Relaxed structures: BiSbTe3

The amount of As in BiSbTe3 was varied, by putting it in place of one Te atom (site 6 of 9) in cells of 45 and 15 atoms. In each cell the atoms and the lattice relaxed.

BiSbTe3 (P3m1), relaxed in r2SCAN+D3(BJ) (VASP):
{"group": "P3m1", "cell": {"a": 4.337, "c": 31.109}, "sites": [["Bi", "1b", "1/3", "2/3", 0.3979], ["Bi", "1b", "1/3", "2/3", 0.6058], ["Bi", "1c", "2/3", "1/3", 0.2653], ["Sb", "1a", 0, 0, 0.7349], ["Sb", "1a", 0, 0, 0.9357], ["Sb", "1c", "2/3", "1/3", 0.0608], ["Te", "1a", 0, 0, 0.1146], ["Te", "1a", 0, 0, 0.3315], ["Te", "1a", 0, 0, 0.5497], ["Te", "1b", "1/3", "2/3", 0.2093], ["Te", "1b", "1/3", "2/3", 0.7885], ["Te", "1b", "1/3", "2/3", 0.9982], ["Te", "1c", "2/3", "1/3", 0.4538], ["Te", "1c", "2/3", "1/3", 0.6723], ["Te", "1c", "2/3", "1/3", 0.8818]]}

BiSbTe3 (P3m1), relaxed in rev-vdW-DF2 (VASP):
{"group": "P3m1", "cell": {"a": 4.372, "c": 30.528}, "sites": [["Bi", "1b", "1/3", "2/3", 0.3993], ["Bi", "1b", "1/3", "2/3", 0.6042], ["Bi", "1c", "2/3", "1/3", 0.264], ["Sb", "1a", 0, 0, 0.7361], ["Sb", "1a", 0, 0, 0.9342], ["Sb", "1c", "2/3", "1/3", 0.0625], ["Te", "1a", 0, 0, 0.118], ["Te", "1a", 0, 0, 0.3316], ["Te", "1a", 0, 0, 0.5464], ["Te", "1b", "1/3", "2/3", 0.2062], ["Te", "1b", "1/3", "2/3", 0.7915], ["Te", "1b", "1/3", "2/3", 0.9983], ["Te", "1c", "2/3", "1/3", 0.457], ["Te", "1c", "2/3", "1/3", 0.672], ["Te", "1c", "2/3", "1/3", 0.8786]]}

As substituting for Te (site 6 of 9) in BiSbTe3 (P3m1), 3.7% As, relaxed in r2SCAN+D3(BJ) (VASP):
{"group": "P31m", "cell": {"a": 7.483, "c": 30.845}, "sites": [["As", "1a", 0, 0, 0.3311], ["Bi", "3c", 0, 0.3167, 0.3941], ["Bi", "3c", 0, 0.3326, 0.6022], ["Bi", "3c", 0, 0.684, 0.2687], ["Sb", "1a", 0, 0, 0.7333], ["Sb", "1a", 0, 0, 0.9376], ["Sb", "2b", "1/3", "2/3", 0.7334], ["Sb", "2b", "1/3", "2/3", 0.9374], ["Sb", "3c", 0, 0.6674, 0.0647], ["Te", "1a", 0, 0, 0.1194], ["Te", "1a", 0, 0, 0.5451], ["Te", "2b", "1/3", "2/3", 0.1189], ["Te", "2b", "1/3", "2/3", 0.3314], ["Te", "2b", "1/3", "2/3", 0.5455], ["Te", "3c", 0, 0.3332, 0.7878], ["Te", "3c", 0, 0.3334, 0.0005], ["Te", "3c", 0, 0.3384, 0.2109], ["Te", "3c", 0, 0.6611, 0.4516], ["Te", "3c", 0, 0.6665, 0.8827], ["Te", "3c", 0, 0.6665, 0.6702]]}

As substituting for Te (site 6 of 9) in BiSbTe3 (P3m1), 3.7% As, relaxed in rev-vdW-DF2 (VASP):
{"group": "P31m", "cell": {"a": 7.54, "c": 30.466}, "sites": [["As", "1a", 0, 0, 0.3309], ["Bi", "3c", 0, 0.3176, 0.3952], ["Bi", "3c", 0, 0.3324, 0.6017], ["Bi", "3c", 0, 0.6839, 0.2677], ["Sb", "1a", 0, 0, 0.7349], ["Sb", "1a", 0, 0, 0.9359], ["Sb", "2b", "1/3", "2/3", 0.735], ["Sb", "2b", "1/3", "2/3", 0.9357], ["Sb", "3c", 0, 0.6673, 0.0653], ["Te", "1a", 0, 0, 0.1216], ["Te", "1a", 0, 0, 0.543], ["Te", "2b", "1/3", "2/3", 0.1207], ["Te", "2b", "1/3", "2/3", 0.3314], ["Te", "2b", "1/3", "2/3", 0.5438], ["Te", "3c", 0, 0.333, 0.7907], ["Te", "3c", 0, 0.334, 0], ["Te", "3c", 0, 0.3384, 0.2084], ["Te", "3c", 0, 0.6607, 0.4541], ["Te", "3c", 0, 0.6662, 0.6707], ["Te", "3c", 0, 0.6663, 0.8796]]}

As substituting for Te (site 6 of 9) in BiSbTe3 (P3m1), 11.1% As, relaxed in r2SCAN+D3(BJ) (VASP):
15
Lattice="4.2716 0 0 -2.1358 3.6994 0 0 0 30.3677" pbc="T T T"
Te 0 0 0.132
Sb 0 2.466 2.161
Te 2.136 1.233 3.864
Te 0 0 6.448
Bi 0 2.466 8.334
As 2.136 1.233 10.045
Bi 0 0 11.764
Te 0 2.466 13.627
Te 2.136 1.233 16.331
Bi 0 0 18.112
Te 0 2.466 20.257
Sb 2.136 1.233 22.209
Te 0 0 23.92
Te 0 2.466 26.824
Sb 2.136 1.233 28.546

As substituting for Te (site 6 of 9) in BiSbTe3 (P3m1), 11.1% As, relaxed in rev-vdW-DF2 (VASP):
15
Lattice="4.2979 0 0 -2.149 3.7221 0 0 0 30.1732" pbc="T T T"
Te 0 0 0.091
Sb 0 2.481 2.136
Te 2.149 1.241 3.865
Te 0 0 6.361
Bi 0 2.481 8.274
As 2.149 1.241 10.002
Bi 0 0 11.732
Te 0 2.481 13.629
Te 2.149 1.241 16.181
Bi 0 0 17.991
Te 0 2.481 20.145
Sb 2.149 1.241 22.115
Te 0 0 23.859
Te 0 2.481 26.54
Sb 2.149 1.241 28.291
